Relaxed structures: ZrSeTe

The crystal structure of ZrSeTe was changed from P1 to C2/m, P21/m or P3m1. The composition was held, and the atoms and the lattice relaxed within each structure's symmetry.

ZrSeTe (C2/m), relaxed in r2SCAN+D3(BJ) (VASP):
{"group": "C2/m", "cell": {"a": 14.475, "b": 3.89, "c": 6.728, "beta": 115.68}, "sites": [["Se", "4i", 0.133, 0.5, 0.3036], ["Te", "4i", 0.1116, 0, 0.7908], ["Zr", "4i", 0.2496, 0, 0.2589]]}

ZrSeTe (C2/m), relaxed in rev-vdW-DF2 (VASP):
{"group": "C2/m", "cell": {"a": 14.421, "b": 3.848, "c": 6.671, "beta": 115.94}, "sites": [["Se", "4i", 0.1291, 0.5, 0.2986], ["Te", "4i", 0.1085, 0, 0.786], ["Zr", "4i", 0.2495, 0, 0.2592]]}
